SrNiSn2Pb (Imm2)

SrNiSn2Pb was derived from SrNiGe3 (I4mm) by replacing Ge by Pb, then replacing 66.7% of the Pb by Sn in an ordered pattern.

We optimised the atoms and lattice with plane-wave r2SCAN in VASP, keeping the symmetry. For comparison we relaxed it with PBEsol (VASP) and the machine-learned potential PET-OMat-S.

Computing times, on virtual CPUs of a shared Intel Xeon server
Method | k-points | One run
r2SCAN (VASP) | 9×9×9 | not given
r2SCAN (GPAW) | 9×9×9 | 9.3 min on 8 CPUs
PBEsol (VASP) | 9×9×9 | not given
OFR2 (VASP) | 9×9×9 | not given
PET-OMat-S | n/a | under 1 s on 1 CPU
One run is the wall time to compute the 5-atom cell from scratch, at fixed geometry with those k-points, plus any analysis of its bands, orbitals and charges, which differs between methods.

The properties listed below are for a state with no moment on Ni. The density of states is a broadened average over interpolated bands, and can be 20% or more from the value at the Fermi level itself.

The crystal is orthorhombic (Imm2). Its primitive cell in JSON:
{"lattice_angstrom": [[-4.8702, 0.0, 0.0], [0.0, 4.7692, 0.0], [2.4351, -2.3846, -5.4977]], "species": ["Ni", "Sn", "Sn", "Pb", "Sr"], "fractional": [[0.6529, 0.6529, 0.3058], [0.4277, 0.4277, 0.8554], [0.7456, 0.2456, 0.4911], [0.2437, 0.7437, 0.4874], [0.993, 0.993, 0.986]]}

Formation energy (eV/atom): r2SCAN gives −0.391, PBEsol gives −0.408, PET-OMat-S gives −0.357
Volume per atom (Å³): r2SCAN gives 25.54, PBEsol gives 24.88, PET-OMat-S gives 26.16
Bulk modulus (GPa): PET-OMat-S gives 53
Density of states within 0.4 eV of E_F (states/eV per atom): r2SCAN gives 0.36, PBEsol gives 0.38

It has no band gap in r2SCAN, and the states at the Fermi level are mainly Ni d and Sn p.

At 0 K, PET-OMat-S finds no imaginary vibration in a supercell of 40 atoms. Its r2SCAN energy of mixing from SrNiPb3 and SrNiSn3 in the I4mm structure is +10 meV/atom.